Relaxed structures: Ti2Pd3

The amount of Ag in Ti2Pd3 was varied, by putting it in place of one Pd atom (next to 4 Pd and 8 Ti) in cells of 20 and 10 atoms. In each cell the atoms and the lattice relaxed.

Ag substituting for Pd (next to 4 Pd and 8 Ti) in Ti2Pd3 (Cmcm), 8.33% Ag, relaxed in r2SCAN (VASP):
20
Lattice="4.7011 4.6266 0.001 -4.7011 4.6266 -0.001 -2.349 0 7.1683" pbc="T T T"
Ag 3.335 3.47 0.002
Pd -3.332 5.79 0
Pd 1.369 5.776 0.001
Ti -1.082 1.18 1.565
Ti -3.598 3.47 1.555
Ti 1.068 3.47 1.577
Ti -1.082 5.76 1.565
Pd -1.319 3.47 2.798
Pd -3.382 5.784 2.787
Pd 1.319 5.782 2.788
Pd -1.312 8.097 2.793
Pd -1.031 1.162 4.38
Pd -3.666 3.47 4.366
Pd 1.034 3.47 4.379
Pd -1.031 5.778 4.38
Ti -1.284 3.47 5.605
Ti -3.433 5.761 5.602
Ti 1.268 5.806 5.603
Ti -1.247 8.097 5.602
Pd -3.735 3.47 7.166

Ag substituting for Pd (next to 4 Pd and 8 Ti) in Ti2Pd3 (Cmcm), 8.33% Ag, relaxed in PBEsol (VASP):
20
Lattice="4.6912 4.5811 0.0009 -4.6912 4.5811 -0.0009 -2.3442 0 7.0634" pbc="T T T"
Ag 3.296 3.436 0.003
Pd -3.298 5.727 0
Pd 1.393 5.726 0
Ti -1.051 1.17 1.537
Ti -3.619 3.436 1.528
Ti -1.051 5.702 1.537
Ti 1.037 3.436 1.552
Pd -1.36 3.436 2.768
Pd -3.332 5.729 2.757
Pd 1.359 5.723 2.758
Pd -1.353 8.017 2.769
Pd -0.986 1.154 4.306
Pd -3.7 3.436 4.289
Pd 0.987 3.436 4.301
Pd -0.986 5.718 4.306
Ti -1.31 3.436 5.527
Ti -3.397 5.702 5.524
Ti 1.294 5.751 5.525
Ti -1.272 8.017 5.522
Pd -3.75 3.436 7.061

Ag substituting for Pd (next to 4 Pd and 8 Ti) in Ti2Pd3 (Cmcm), 16.7% Ag, relaxed in r2SCAN (VASP):
10
Lattice="0 4.6492 0 -4.6977 0 0 2.3489 0 7.2104" pbc="T T T"
Pd -3.363 1.162 0
Ag -1.346 3.487 0
Ti -1.097 1.162 1.595
Ti -3.599 3.487 1.593
Pd -3.406 1.162 2.798
Pd -1.288 3.487 2.81
Pd -1.057 1.162 4.412
Pd 1.061 3.487 4.4
Ti 1.252 1.162 5.616
Ti -1.25 3.487 5.617

Ag substituting for Pd (next to 4 Pd and 8 Ti) in Ti2Pd3 (Cmcm), 16.7% Ag, relaxed in PBEsol (VASP):
10
Lattice="0 4.6014 0 -4.6909 0 0 2.3454 0 7.1004" pbc="T T T"
Pd -3.317 1.15 0
Ag -1.389 3.451 0
Ti -1.059 1.15 1.566
Ti -3.629 3.451 1.566
Pd -3.347 1.15 2.766
Pd -1.34 3.451 2.783
Pd -1.001 1.15 4.335
Pd 1.005 3.451 4.318
Ti 1.286 1.15 5.535
Ti -1.283 3.451 5.534
